Relaxed structures: Ga2Al2Se3S

Hydrostatic pressure was applied to Ga2Al2Se3S. The atoms and the lattice relaxed at each pressure.

Ga2Al2Se3S (P3m1), relaxed in r2SCAN+D3(BJ) (VASP):
{"group": "P3m1", "cell": {"a": 3.702, "c": 32.175}, "sites": [["Al", "1a", 0, 0, 0.0387], ["Al", "1a", 0, 0, 0.4683], ["Al", "1a", 0, 0, 0.9589], ["Al", "1b", "1/3", "2/3", 0.2919], ["Ga", "1a", 0, 0, 0.5456], ["Ga", "1b", "1/3", "2/3", 0.2148], ["Ga", "1c", "2/3", "1/3", 0.7068], ["Ga", "1c", "2/3", "1/3", 0.7825], ["S", "1a", 0, 0, 0.6754], ["S", "1b", "1/3", "2/3", 0.5774], ["Se", "1a", 0, 0, 0.1779], ["Se", "1a", 0, 0, 0.3277], ["Se", "1a", 0, 0, 0.8192], ["Se", "1b", "1/3", "2/3", 0.4325], ["Se", "1c", "2/3", "1/3", 0.0747], ["Se", "1c", "2/3", "1/3", 0.9229]]}

Ga2Al2Se3S (P3m1), relaxed in rev-vdW-DF2 (Quantum ESPRESSO):
{"group": "P3m1", "cell": {"a": 3.731, "c": 32.16}, "sites": [["Al", "1a", 0, 0, 0.0388], ["Al", "1a", 0, 0, 0.4687], ["Al", "1a", 0, 0, 0.9587], ["Al", "1b", "1/3", "2/3", 0.2923], ["Ga", "1a", 0, 0, 0.5464], ["Ga", "1b", "1/3", "2/3", 0.2148], ["Ga", "1c", "2/3", "1/3", 0.7057], ["Ga", "1c", "2/3", "1/3", 0.7818], ["S", "1a", 0, 0, 0.6736], ["S", "1b", "1/3", "2/3", 0.5789], ["Se", "1a", 0, 0, 0.1771], ["Se", "1a", 0, 0, 0.3289], ["Se", "1a", 0, 0, 0.8193], ["Se", "1b", "1/3", "2/3", 0.4322], ["Se", "1c", "2/3", "1/3", 0.0756], ["Se", "1c", "2/3", "1/3", 0.9219]]}

Ga2Al2Se3S (P3m1), relaxed in LDA (GPAW):
{"group": "P3m1", "cell": {"a": 3.669, "c": 31.477}, "sites": [["Al", "1a", 0, 0, 0.0392], ["Al", "1a", 0, 0, 0.4686], ["Al", "1a", 0, 0, 0.9579], ["Al", "1b", "1/3", "2/3", 0.2925], ["Ga", "1a", 0, 0, 0.5473], ["Ga", "1b", "1/3", "2/3", 0.214], ["Ga", "1c", "2/3", "1/3", 0.7056], ["Ga", "1c", "2/3", "1/3", 0.7823], ["S", "1a", 0, 0, 0.6727], ["S", "1b", "1/3", "2/3", 0.5805], ["Se", "1a", 0, 0, 0.1757], ["Se", "1a", 0, 0, 0.3298], ["Se", "1a", 0, 0, 0.8204], ["Se", "1b", "1/3", "2/3", 0.4313], ["Se", "1c", "2/3", "1/3", 0.0767], ["Se", "1c", "2/3", "1/3", 0.9205]]}

Ga2Al2Se3S (P3m1), relaxed in PBEsol+D3 (SIESTA):
{"group": "P3m1", "cell": {"a": 3.7, "c": 31.576}, "sites": [["Al", "1a", 0, 0, 0.0386], ["Al", "1a", 0, 0, 0.4695], ["Al", "1a", 0, 0, 0.9574], ["Al", "1b", "1/3", "2/3", 0.293], ["Ga", "1a", 0, 0, 0.5482], ["Ga", "1b", "1/3", "2/3", 0.2146], ["Ga", "1c", "2/3", "1/3", 0.7047], ["Ga", "1c", "2/3", "1/3", 0.7815], ["S", "1a", 0, 0, 0.6717], ["S", "1b", "1/3", "2/3", 0.5816], ["Se", "1a", 0, 0, 0.1759], ["Se", "1a", 0, 0, 0.3308], ["Se", "1a", 0, 0, 0.8199], ["Se", "1b", "1/3", "2/3", 0.4318], ["Se", "1c", "2/3", "1/3", 0.0765], ["Se", "1c", "2/3", "1/3", 0.9195]]}

Ga2Al2Se3S (P3m1), at 1 GPa, relaxed in r2SCAN+D3(BJ) (VASP):
{"group": "P3m1", "cell": {"a": 3.683, "c": 31.516}, "sites": [["Al", "1a", 0, 0, 0.0391], ["Al", "1a", 0, 0, 0.4679], ["Al", "1a", 0, 0, 0.9579], ["Al", "1b", "1/3", "2/3", 0.2928], ["Ga", "1a", 0, 0, 0.5465], ["Ga", "1b", "1/3", "2/3", 0.2144], ["Ga", "1c", "2/3", "1/3", 0.7059], ["Ga", "1c", "2/3", "1/3", 0.7828], ["S", "1a", 0, 0, 0.6738], ["S", "1b", "1/3", "2/3", 0.579], ["Se", "1a", 0, 0, 0.1767], ["Se", "1a", 0, 0, 0.3294], ["Se", "1a", 0, 0, 0.8203], ["Se", "1b", "1/3", "2/3", 0.4313], ["Se", "1c", "2/3", "1/3", 0.076], ["Se", "1c", "2/3", "1/3", 0.9211]]}

Ga2Al2Se3S (P3m1), at 1 GPa, relaxed in rev-vdW-DF2 (Quantum ESPRESSO):
{"group": "P3m1", "cell": {"a": 3.709, "c": 31.532}, "sites": [["Al", "1a", 0, 0, 0.0394], ["Al", "1a", 0, 0, 0.4682], ["Al", "1a", 0, 0, 0.9581], ["Al", "1b", "1/3", "2/3", 0.2925], ["Ga", "1a", 0, 0, 0.5471], ["Ga", "1b", "1/3", "2/3", 0.2138], ["Ga", "1c", "2/3", "1/3", 0.7055], ["Ga", "1c", "2/3", "1/3", 0.7828], ["S", "1a", 0, 0, 0.6727], ["S", "1b", "1/3", "2/3", 0.5803], ["Se", "1a", 0, 0, 0.1752], ["Se", "1a", 0, 0, 0.33], ["Se", "1a", 0, 0, 0.8211], ["Se", "1b", "1/3", "2/3", 0.4308], ["Se", "1c", "2/3", "1/3", 0.077], ["Se", "1c", "2/3", "1/3", 0.9204]]}

Ga2Al2Se3S (P3m1), at 1 GPa, relaxed in PBEsol+D3 (SIESTA):
{"group": "P3m1", "cell": {"a": 3.679, "c": 31.097}, "sites": [["Al", "1a", 0, 0, 0.0392], ["Al", "1a", 0, 0, 0.4689], ["Al", "1a", 0, 0, 0.9571], ["Al", "1b", "1/3", "2/3", 0.2932], ["Ga", "1a", 0, 0, 0.5486], ["Ga", "1b", "1/3", "2/3", 0.2139], ["Ga", "1c", "2/3", "1/3", 0.7043], ["Ga", "1c", "2/3", "1/3", 0.782], ["S", "1a", 0, 0, 0.6708], ["S", "1b", "1/3", "2/3", 0.5826], ["Se", "1a", 0, 0, 0.1746], ["Se", "1a", 0, 0, 0.3316], ["Se", "1a", 0, 0, 0.8212], ["Se", "1b", "1/3", "2/3", 0.4305], ["Se", "1c", "2/3", "1/3", 0.0778], ["Se", "1c", "2/3", "1/3", 0.9186]]}

Ga2Al2Se3S (P3m1), at 2 GPa, relaxed in r2SCAN+D3(BJ) (VASP):
{"group": "P3m1", "cell": {"a": 3.665, "c": 31.078}, "sites": [["Al", "1a", 0, 0, 0.0397], ["Al", "1a", 0, 0, 0.4677], ["Al", "1a", 0, 0, 0.9577], ["Al", "1b", "1/3", "2/3", 0.2931], ["Ga", "1a", 0, 0, 0.5472], ["Ga", "1b", "1/3", "2/3", 0.214], ["Ga", "1c", "2/3", "1/3", 0.7052], ["Ga", "1c", "2/3", "1/3", 0.7828], ["S", "1a", 0, 0, 0.6725], ["S", "1b", "1/3", "2/3", 0.5801], ["Se", "1a", 0, 0, 0.1756], ["Se", "1a", 0, 0, 0.3304], ["Se", "1a", 0, 0, 0.821], ["Se", "1b", "1/3", "2/3", 0.4305], ["Se", "1c", "2/3", "1/3", 0.0772], ["Se", "1c", "2/3", "1/3", 0.9203]]}

Ga2Al2Se3S (P3m1), at 2 GPa, relaxed in rev-vdW-DF2 (Quantum ESPRESSO):
{"group": "P3m1", "cell": {"a": 3.688, "c": 31.067}, "sites": [["Al", "1a", 0, 0, 0.0399], ["Al", "1a", 0, 0, 0.4678], ["Al", "1a", 0, 0, 0.9577], ["Al", "1b", "1/3", "2/3", 0.2932], ["Ga", "1a", 0, 0, 0.5476], ["Ga", "1b", "1/3", "2/3", 0.2137], ["Ga", "1c", "2/3", "1/3", 0.7047], ["Ga", "1c", "2/3", "1/3", 0.7828], ["S", "1a", 0, 0, 0.6713], ["S", "1b", "1/3", "2/3", 0.5814], ["Se", "1a", 0, 0, 0.1745], ["Se", "1a", 0, 0, 0.3313], ["Se", "1a", 0, 0, 0.8218], ["Se", "1b", "1/3", "2/3", 0.4297], ["Se", "1c", "2/3", "1/3", 0.0782], ["Se", "1c", "2/3", "1/3", 0.9194]]}

Ga2Al2Se3S (P3m1), at 2 GPa, relaxed in PBEsol+D3 (SIESTA):
{"group": "P3m1", "cell": {"a": 3.661, "c": 30.731}, "sites": [["Al", "1a", 0, 0, 0.0398], ["Al", "1a", 0, 0, 0.4685], ["Al", "1a", 0, 0, 0.9571], ["Al", "1b", "1/3", "2/3", 0.2935], ["Ga", "1a", 0, 0, 0.5487], ["Ga", "1b", "1/3", "2/3", 0.2135], ["Ga", "1c", "2/3", "1/3", 0.7039], ["Ga", "1c", "2/3", "1/3", 0.7823], ["S", "1a", 0, 0, 0.6699], ["S", "1b", "1/3", "2/3", 0.5832], ["Se", "1a", 0, 0, 0.1737], ["Se", "1a", 0, 0, 0.3324], ["Se", "1a", 0, 0, 0.822], ["Se", "1b", "1/3", "2/3", 0.4295], ["Se", "1c", "2/3", "1/3", 0.079], ["Se", "1c", "2/3", "1/3", 0.9179]]}

Ga2Al2Se3S (P3m1), at 3 GPa, relaxed in r2SCAN+D3(BJ) (VASP):
{"group": "P3m1", "cell": {"a": 3.647, "c": 30.753}, "sites": [["Al", "1a", 0, 0, 0.04], ["Al", "1a", 0, 0, 0.4675], ["Al", "1a", 0, 0, 0.9574], ["Al", "1b", "1/3", "2/3", 0.2934], ["Ga", "1a", 0, 0, 0.5474], ["Ga", "1b", "1/3", "2/3", 0.2137], ["Ga", "1c", "2/3", "1/3", 0.7048], ["Ga", "1c", "2/3", "1/3", 0.783], ["S", "1a", 0, 0, 0.6718], ["S", "1b", "1/3", "2/3", 0.5808], ["Se", "1a", 0, 0, 0.1749], ["Se", "1a", 0, 0, 0.3312], ["Se", "1a", 0, 0, 0.8217], ["Se", "1b", "1/3", "2/3", 0.4298], ["Se", "1c", "2/3", "1/3", 0.078], ["Se", "1c", "2/3", "1/3", 0.9195]]}

Ga2Al2Se3S (P3m1), at 3 GPa, relaxed in rev-vdW-DF2 (Quantum ESPRESSO):
{"group": "P3m1", "cell": {"a": 3.668, "c": 30.73}, "sites": [["Al", "1a", 0, 0, 0.0402], ["Al", "1a", 0, 0, 0.4675], ["Al", "1a", 0, 0, 0.9574], ["Al", "1b", "1/3", "2/3", 0.2934], ["Ga", "1a", 0, 0, 0.5478], ["Ga", "1b", "1/3", "2/3", 0.2134], ["Ga", "1c", "2/3", "1/3", 0.7044], ["Ga", "1c", "2/3", "1/3", 0.7831], ["S", "1a", 0, 0, 0.6706], ["S", "1b", "1/3", "2/3", 0.5821], ["Se", "1a", 0, 0, 0.1737], ["Se", "1a", 0, 0, 0.3321], ["Se", "1a", 0, 0, 0.8226], ["Se", "1b", "1/3", "2/3", 0.4289], ["Se", "1c", "2/3", "1/3", 0.079], ["Se", "1c", "2/3", "1/3", 0.9186]]}

Ga2Al2Se3S (P3m1), at 3 GPa, relaxed in PBEsol+D3 (SIESTA):
{"group": "P3m1", "cell": {"a": 3.642, "c": 30.453}, "sites": [["Al", "1a", 0, 0, 0.0402], ["Al", "1a", 0, 0, 0.4682], ["Al", "1a", 0, 0, 0.957], ["Al", "1b", "1/3", "2/3", 0.2936], ["Ga", "1a", 0, 0, 0.5489], ["Ga", "1b", "1/3", "2/3", 0.2133], ["Ga", "1c", "2/3", "1/3", 0.7037], ["Ga", "1c", "2/3", "1/3", 0.7825], ["S", "1a", 0, 0, 0.6693], ["S", "1b", "1/3", "2/3", 0.5838], ["Se", "1a", 0, 0, 0.173], ["Se", "1a", 0, 0, 0.333], ["Se", "1a", 0, 0, 0.8227], ["Se", "1b", "1/3", "2/3", 0.4288], ["Se", "1c", "2/3", "1/3", 0.0798], ["Se", "1c", "2/3", "1/3", 0.9174]]}

Ga2Al2Se3S (P3m1), at 4 GPa, relaxed in r2SCAN+D3(BJ) (VASP):
{"group": "P3m1", "cell": {"a": 3.63, "c": 30.479}, "sites": [["Al", "1a", 0, 0, 0.0402], ["Al", "1a", 0, 0, 0.4673], ["Al", "1a", 0, 0, 0.9572], ["Al", "1b", "1/3", "2/3", 0.2936], ["Ga", "1a", 0, 0, 0.5477], ["Ga", "1b", "1/3", "2/3", 0.2135], ["Ga", "1c", "2/3", "1/3", 0.7046], ["Ga", "1c", "2/3", "1/3", 0.7832], ["S", "1a", 0, 0, 0.6712], ["S", "1b", "1/3", "2/3", 0.5815], ["Se", "1a", 0, 0, 0.1742], ["Se", "1a", 0, 0, 0.3318], ["Se", "1a", 0, 0, 0.8223], ["Se", "1b", "1/3", "2/3", 0.4292], ["Se", "1c", "2/3", "1/3", 0.0786], ["Se", "1c", "2/3", "1/3", 0.9189]]}

Ga2Al2Se3S (P3m1), at 4 GPa, relaxed in rev-vdW-DF2 (Quantum ESPRESSO):
{"group": "P3m1", "cell": {"a": 3.65, "c": 30.469}, "sites": [["Al", "1a", 0, 0, 0.0404], ["Al", "1a", 0, 0, 0.4673], ["Al", "1a", 0, 0, 0.9573], ["Al", "1b", "1/3", "2/3", 0.2937], ["Ga", "1a", 0, 0, 0.548], ["Ga", "1b", "1/3", "2/3", 0.2133], ["Ga", "1c", "2/3", "1/3", 0.7041], ["Ga", "1c", "2/3", "1/3", 0.7832], ["S", "1a", 0, 0, 0.67], ["S", "1b", "1/3", "2/3", 0.5826], ["Se", "1a", 0, 0, 0.1732], ["Se", "1a", 0, 0, 0.3328], ["Se", "1a", 0, 0, 0.8232], ["Se", "1b", "1/3", "2/3", 0.4283], ["Se", "1c", "2/3", "1/3", 0.0797], ["Se", "1c", "2/3", "1/3", 0.918]]}

Ga2Al2Se3S (P3m1), at 4 GPa, relaxed in LDA (GPAW):
{"group": "P3m1", "cell": {"a": 3.599, "c": 29.987}, "sites": [["Al", "1a", 0, 0, 0.0407], ["Al", "1a", 0, 0, 0.4672], ["Al", "1a", 0, 0, 0.9567], ["Al", "1b", "1/3", "2/3", 0.2939], ["Ga", "1a", 0, 0, 0.5486], ["Ga", "1b", "1/3", "2/3", 0.2127], ["Ga", "1c", "2/3", "1/3", 0.7041], ["Ga", "1c", "2/3", "1/3", 0.7834], ["S", "1a", 0, 0, 0.6692], ["S", "1b", "1/3", "2/3", 0.5839], ["Se", "1a", 0, 0, 0.1721], ["Se", "1a", 0, 0, 0.3335], ["Se", "1a", 0, 0, 0.8239], ["Se", "1b", "1/3", "2/3", 0.4276], ["Se", "1c", "2/3", "1/3", 0.0805], ["Se", "1c", "2/3", "1/3", 0.9169]]}

Ga2Al2Se3S (P3m1), at 4 GPa, relaxed in PBEsol+D3 (SIESTA):
{"group": "P3m1", "cell": {"a": 3.623, "c": 30.223}, "sites": [["Al", "1a", 0, 0, 0.0403], ["Al", "1a", 0, 0, 0.4681], ["Al", "1a", 0, 0, 0.9568], ["Al", "1b", "1/3", "2/3", 0.2937], ["Ga", "1a", 0, 0, 0.5491], ["Ga", "1b", "1/3", "2/3", 0.213], ["Ga", "1c", "2/3", "1/3", 0.7036], ["Ga", "1c", "2/3", "1/3", 0.7827], ["S", "1a", 0, 0, 0.6688], ["S", "1b", "1/3", "2/3", 0.5844], ["Se", "1a", 0, 0, 0.1723], ["Se", "1a", 0, 0, 0.3336], ["Se", "1a", 0, 0, 0.8233], ["Se", "1b", "1/3", "2/3", 0.4282], ["Se", "1c", "2/3", "1/3", 0.0804], ["Se", "1c", "2/3", "1/3", 0.9167]]}
